Relaxed structures: La3Ag4Sn4

In La3Ag4Sn4, one La atom in 9 (6-fold site) was replaced by Sr, Y or Ba. All runs used one cell of 33 atoms, in which the atoms and the lattice relaxed.

La3Ag4Sn4 (C2/m), relaxed in PBEsol:
{"group": "C2/m", "cell": {"a": 8.707, "b": 15.563, "c": 4.702, "beta": 122.68}, "sites": [["Ag", "8j", 0.1921, 0.1687, 0.6916], ["La", "2a", 0, 0, 0], ["La", "4h", 0, 0.3689, 0.5], ["Sn", "4g", 0, 0.2162, 0], ["Sn", "4i", 0.1935, 0.5, 0.193]]}

Sr substituting for La (6-fold site) in La3Ag4Sn4 (C2/m), 1 in 9, relaxed in PBEsol:
{"group": "C2/m", "cell": {"a": 8.728, "b": 15.582, "c": 11.936, "beta": 95.45}, "sites": [["Ag", "8j", 0.0388, 0.1688, 0.2305], ["Ag", "8j", 0.1274, 0.3316, 0.4355], ["Ag", "8j", 0.2048, 0.3318, 0.8963], ["La", "4h", 0, 0.1314, 0.5], ["La", "4i", 0.1667, 0.5, 0.6665], ["La", "8j", 0.1683, 0.3692, 0.1662], ["Sn", "4g", 0, 0.2185, 0], ["Sn", "4i", 0.0375, 0, 0.728], ["Sn", "4i", 0.1253, 0.5, 0.934], ["Sn", "4i", 0.2039, 0.5, 0.3976], ["Sn", "8j", 0.1672, 0.2835, 0.6661], ["Sr", "2a", 0, 0, 0]]}

Y substituting for La (6-fold site) in La3Ag4Sn4 (C2/m), 1 in 9, relaxed in PBEsol:
{"group": "C2/m", "cell": {"a": 8.663, "b": 15.539, "c": 11.891, "beta": 94.82}, "sites": [["Ag", "8j", 0.0399, 0.1695, 0.2315], ["Ag", "8j", 0.1282, 0.332, 0.4354], ["Ag", "8j", 0.2013, 0.3298, 0.8966], ["La", "4h", 0, 0.1306, 0.5], ["La", "4i", 0.1655, 0.5, 0.6657], ["La", "8j", 0.1684, 0.3687, 0.1649], ["Sn", "4g", 0, 0.2118, 0], ["Sn", "4i", 0.0345, 0, 0.7365], ["Sn", "4i", 0.1333, 0.5, 0.936], ["Sn", "4i", 0.2067, 0.5, 0.3956], ["Sn", "8j", 0.1665, 0.2838, 0.6659], ["Y", "2a", 0, 0, 0]]}

Ba substituting for La (6-fold site) in La3Ag4Sn4 (C2/m), 1 in 9, relaxed in PBEsol:
{"group": "C2/m", "cell": {"a": 8.762, "b": 15.611, "c": 11.968, "beta": 95.66}, "sites": [["Ag", "8j", 0.0382, 0.169, 0.2307], ["Ag", "8j", 0.1275, 0.3312, 0.4359], ["Ag", "8j", 0.2064, 0.3323, 0.8962], ["Ba", "2a", 0, 0, 0], ["La", "4h", 0, 0.1318, 0.5], ["La", "4i", 0.1666, 0.5, 0.6664], ["La", "8j", 0.1678, 0.3691, 0.1674], ["Sn", "4g", 0, 0.2211, 0], ["Sn", "4i", 0.0383, 0, 0.7244], ["Sn", "4i", 0.1216, 0.5, 0.9323], ["Sn", "4i", 0.2027, 0.5, 0.3986], ["Sn", "8j", 0.1672, 0.2836, 0.6662]]}
